Relaxed structures: Ga4AlP5

Films of Ga4AlP5 were cut with (010) or (100) faces. Each has the bulk's composition, and bare surfaces. Indices refer to the conventional cell of the ordered crystal (Imm2). On the cubic axes of the simpler crystal in which Al and Ga aren't told apart, (010) is of the type {110} and (100) is of the type {110}. The in-plane lattice was held at the bulk's, and all atoms relaxed.

The (010) surface of Ga4AlP5 (Imm2), 9.7 Å film, relaxed in PBE (VASP):
10
Lattice="3.894 0 0 0 5.5032 0 0 0 20.7856" pbc="T T F"
P 1.947 4.074 6.293
Ga 0 5.22 6.912
P 0 1.492 8.45
Ga 1.947 2.878 8.376
Al 0 0.1 10.393
P 1.947 4.215 10.393
P 0 1.492 12.336
Ga 1.947 2.878 12.409
Ga 0 5.22 13.873
P 1.947 4.074 14.493
